Relaxed structures: Mo3Al2C

In Mo3Al2C, one Mo atom in 12 was replaced by Fe, Ag or Cd. All runs used one cell of 24 atoms, in which the atoms and the lattice relaxed.

Fe substituting for Mo in Mo3Al2C (P4132), 1 in 12, spin-polarized, relaxed in r2SCAN (VASP):
24
Lattice="6.9053 -0.0151 0.0151 -0.0154 6.7992 0.0466 0.0154 0.0466 6.7992" pbc="T T T"
Mo 6.044 4.79 0.369
Al 0.477 0.488 0.465
C 4.304 5.962 0.916
Mo 1.349 3.095 1.002
Al 5.626 2.15 1.247
Mo 3.135 0.893 1.382
Mo 3.803 4.179 2.051
Al 1.241 5.573 2.226
Mo 5.489 6.474 2.647
C 2.549 2.462 2.652
Fe 0.867 1.34 3.032
Al 6.431 3.839 2.982
Mo 4.32 2.068 3.775
Al 2.997 6.34 3.903
C 6.091 0.945 4.168
Mo 1.954 3.737 4.215
Al 4.73 4.671 4.68
Mo 0.369 6.109 4.833
Mo 6.685 2.508 5.444
Al 2.208 1.275 5.546
Mo 4.836 0.344 5.886
C 0.867 4.294 5.986
Al 3.91 2.973 6.378
Mo 2.58 5.461 6.543

Fe substituting for Mo in Mo3Al2C (P4132), 1 in 12, spin-polarized, relaxed in PBEsol (VASP):
24
Lattice="6.8696 -0.0211 0.0211 -0.0213 6.7557 0.063 0.0213 0.063 6.7557" pbc="T T T"
Mo 6.01 4.748 0.385
Al 0.48 0.491 0.476
C 4.278 5.914 0.92
Mo 1.351 3.09 1.01
Al 5.602 2.125 1.267
Mo 3.136 0.883 1.383
Mo 3.773 4.141 2.054
Al 1.227 5.553 2.232
Mo 5.44 6.439 2.646
C 2.51 2.406 2.665
Fe 0.864 1.332 3.01
Al 6.402 3.799 2.986
Mo 4.299 2.069 3.769
Al 2.974 6.323 3.888
C 6.087 0.965 4.105
Mo 1.928 3.721 4.194
Al 4.707 4.66 4.666
Mo 0.356 6.087 4.832
Mo 6.67 2.495 5.421
Al 2.196 1.287 5.499
Mo 4.825 0.355 5.84
C 0.864 4.281 5.959
Al 3.891 2.967 6.359
Mo 2.566 5.441 6.511

Ag substituting for Mo in Mo3Al2C (P4132), 1 in 12, relaxed in r2SCAN (VASP):
24
Lattice="6.9978 0.0476 -0.0476 0.0475 6.8244 -0.0295 -0.0475 -0.0295 6.8244" pbc="T T T"
Mo 6.3 4.863 0.268
Al 0.484 0.496 0.439
C 4.409 5.878 0.678
Mo 1.475 3.114 0.926
Al 5.699 2.239 1.17
Mo 3.176 0.809 1.365
Mo 3.881 4.398 1.993
Al 1.289 5.562 2.168
Mo 5.595 6.535 2.433
C 2.793 2.581 2.457
Al 6.556 3.925 2.916
Ag 0.863 1.319 3.021
Mo 4.362 2.069 3.723
Al 3.072 6.34 3.864
C 5.931 0.803 4.235
Mo 2.074 3.732 4.174
Al 4.814 4.67 4.637
Mo 0.298 6.049 4.786
Mo 6.649 2.52 5.386
Al 2.167 1.262 5.579
C 0.863 4.182 5.884
Mo 4.842 0.339 6.053
Al 3.909 2.983 6.324
Mo 2.471 5.439 6.488

Ag substituting for Mo in Mo3Al2C (P4132), 1 in 12, relaxed in PBEsol (VASP):
24
Lattice="6.9582 0.0407 -0.0407 0.0407 6.7952 -0.0242 -0.0407 -0.0242 6.7952" pbc="T T T"
Mo 6.249 4.829 0.27
Al 0.478 0.49 0.438
C 4.379 5.854 0.689
Mo 1.468 3.102 0.918
Al 5.656 2.221 1.183
Mo 3.146 0.782 1.374
Mo 3.837 4.392 2.003
Al 1.282 5.538 2.161
C 2.782 2.565 2.44
Mo 5.572 6.515 2.411
Al 6.517 3.9 2.917
Ag 0.86 1.325 3.02
Mo 4.339 2.05 3.704
Al 3.062 6.325 3.851
C 5.895 0.786 4.219
Mo 2.06 3.715 4.16
Al 4.788 4.657 4.631
Mo 0.292 6.019 4.773
Mo 6.617 2.506 5.369
Al 2.16 1.264 5.554
C 0.86 4.168 5.862
Mo 4.84 0.349 6.046
Al 3.889 2.977 6.311
Mo 2.469 5.412 6.458

Cd substituting for Mo in Mo3Al2C (P4132), 1 in 12, relaxed in r2SCAN (VASP):
24
Lattice="6.9792 0.0423 -0.0423 0.042 6.8619 -0.0364 -0.042 -0.0364 6.8619" pbc="T T T"
Mo 6.283 4.867 0.245
Al 0.481 0.482 0.428
C 4.393 5.9 0.673
Mo 1.489 3.111 0.922
Al 5.678 2.254 1.188
Mo 3.152 0.757 1.39
Mo 3.837 4.487 2.032
Al 1.284 5.576 2.16
C 2.87 2.618 2.399
Mo 5.593 6.58 2.392
Al 6.509 3.972 2.93
Cd 0.862 1.379 3.093
Mo 4.351 2.057 3.729
Al 3.067 6.378 3.89
Mo 2.086 3.767 4.187
C 5.833 0.727 4.29
Al 4.789 4.688 4.675
Mo 0.276 6.07 4.789
Mo 6.617 2.515 5.439
Al 2.194 1.259 5.644
C 0.862 4.17 5.884
Mo 4.866 0.36 6.159
Al 3.914 3.003 6.36
Mo 2.462 5.435 6.502

Cd substituting for Mo in Mo3Al2C (P4132), 1 in 12, relaxed in PBEsol (VASP):
24
Lattice="6.9569 0.0428 -0.0428 0.0426 6.8217 -0.0353 -0.0426 -0.0353 6.8217" pbc="T T T"
Mo 6.256 4.839 0.246
Al 0.474 0.477 0.421
C 4.38 5.867 0.671
Mo 1.479 3.096 0.911
Al 5.649 2.238 1.187
Mo 3.138 0.749 1.386
Mo 3.821 4.453 2.019
Al 1.287 5.539 2.146
C 2.851 2.601 2.389
Mo 5.579 6.547 2.374
Al 6.491 3.948 2.919
Cd 0.859 1.368 3.072
Mo 4.337 2.043 3.704
Al 3.068 6.348 3.863
Mo 2.077 3.738 4.162
C 5.823 0.728 4.262
Al 4.78 4.671 4.654
Mo 0.282 6.029 4.764
Mo 6.598 2.501 5.399
Al 2.184 1.259 5.608
C 0.859 4.152 5.856
Mo 4.853 0.358 6.114
Al 3.894 2.994 6.331
Mo 2.462 5.407 6.464
